Relaxed structures: In3Al2As2Sb3

In In3Al2As2Sb3, every Al atom was replaced by B or Ga. Each began in the structure of In3Al2As2Sb3, and the atoms and the lattice relaxed within its symmetry.

In3Al2As2Sb3 (Cm), relaxed in r2SCAN (VASP):
{"group": "Cm", "cell": {"a": 14.566, "b": 4.389, "c": 10.783, "beta": 119.61}, "sites": [["Al", "2a", 0.2125, 0, 0.8072], ["Al", "2a", 0.485, 0.5, 0.9785], ["As", "2a", 0.3069, 0.5, 0.46], ["As", "2a", 0.3977, 0, 0.8563], ["In", "2a", 0.1082, 0.5, 0.3992], ["In", "2a", 0.2951, 0.5, 0.2076], ["In", "2a", 0.3999, 0, 0.609], ["Sb", "2a", 0.1116, 0.5, 0.6626], ["Sb", "2a", 0.1861, 0, 0.0365], ["Sb", "2a", 0.497, 0.5, 0.233]]}

In3B2As2Sb3 (Cm), relaxed in PBEsol (VASP):
{"group": "Cm", "cell": {"a": 13.38, "b": 4.02, "c": 10.315, "beta": 117.76}, "sites": [["As", "2a", 0.1094, 0.5, 0.1225], ["As", "2a", 0.1792, 0, 0.5415], ["B", "2a", 0.0268, 0, 0.03], ["B", "2a", 0.2829, 0.5, 0.181], ["In", "2a", 0.0906, 0.5, 0.3667], ["In", "2a", 0.2139, 0, 0.8108], ["In", "2a", 0.3877, 0, 0.5944], ["Sb", "2a", 0.0035, 0, 0.7959], ["Sb", "2a", 0.3422, 0.5, 0.0002], ["Sb", "2a", 0.3636, 0, 0.307]]}

In3Ga2As2Sb3 (Cm), relaxed in r2SCAN (VASP) (doubtful: two programs disagree under PBEsol):
{"group": "Cm", "cell": {"a": 14.541, "b": 4.384, "c": 10.775, "beta": 119.49}, "sites": [["As", "2a", 0.3077, 0.5, 0.4599], ["As", "2a", 0.3965, 0, 0.8554], ["Ga", "2a", 0.2112, 0, 0.8071], ["Ga", "2a", 0.4856, 0.5, 0.9796], ["In", "2a", 0.109, 0.5, 0.3994], ["In", "2a", 0.295, 0.5, 0.2069], ["In", "2a", 0.3999, 0, 0.6097], ["Sb", "2a", 0.1118, 0.5, 0.6629], ["Sb", "2a", 0.1859, 0, 0.0361], ["Sb", "2a", 0.4974, 0.5, 0.233]]}

In3Ga2As2Sb3 (Cm), relaxed in PBEsol (VASP) (doubtful: two programs disagree under PBEsol):
{"group": "Cm", "cell": {"a": 14.484, "b": 4.369, "c": 10.73, "beta": 119.52}, "sites": [["As", "2a", 0.1031, 0.5, 0.1443], ["As", "2a", 0.1924, 0, 0.54], ["Ga", "2a", 0.0143, 0, 0.0207], ["Ga", "2a", 0.2887, 0.5, 0.193], ["In", "2a", 0.1002, 0.5, 0.3902], ["In", "2a", 0.2051, 0, 0.7931], ["In", "2a", 0.3913, 0, 0.6007], ["Sb", "2a", 0.0027, 0, 0.7671], ["Sb", "2a", 0.3139, 0.5, 0.9639], ["Sb", "2a", 0.3884, 0, 0.3372]]}

In3Ga2As2Sb3 (Cm), held on the lattice of In3Al2As2Sb3, relaxed in r2SCAN (VASP):
{"group": "Cm", "cell": {"a": 14.566, "b": 4.391, "c": 10.781, "beta": 119.64}, "sites": [["As", "2a", 0.3077, 0.5, 0.4599], ["As", "2a", 0.3965, 0, 0.8554], ["Ga", "2a", 0.2113, 0, 0.8071], ["Ga", "2a", 0.4857, 0.5, 0.9797], ["In", "2a", 0.1091, 0.5, 0.3994], ["In", "2a", 0.295, 0.5, 0.2069], ["In", "2a", 0.3999, 0, 0.6098], ["Sb", "2a", 0.1117, 0.5, 0.6628], ["Sb", "2a", 0.1859, 0, 0.0361], ["Sb", "2a", 0.4974, 0.5, 0.2331]]}

In3Ga2As2Sb3 (Cm), held on the lattice of In3Al2As2Sb3, relaxed in PBEsol (VASP):
{"group": "Cm", "cell": {"a": 14.52, "b": 4.381, "c": 10.74, "beta": 119.7}, "sites": [["As", "2a", 0.3075, 0.5, 0.46], ["As", "2a", 0.3969, 0, 0.8557], ["Ga", "2a", 0.2113, 0, 0.8069], ["Ga", "2a", 0.4858, 0.5, 0.9794], ["In", "2a", 0.1087, 0.5, 0.3993], ["In", "2a", 0.295, 0.5, 0.2068], ["In", "2a", 0.3999, 0, 0.6098], ["Sb", "2a", 0.1115, 0.5, 0.6628], ["Sb", "2a", 0.1861, 0, 0.0361], ["Sb", "2a", 0.4973, 0.5, 0.233]]}
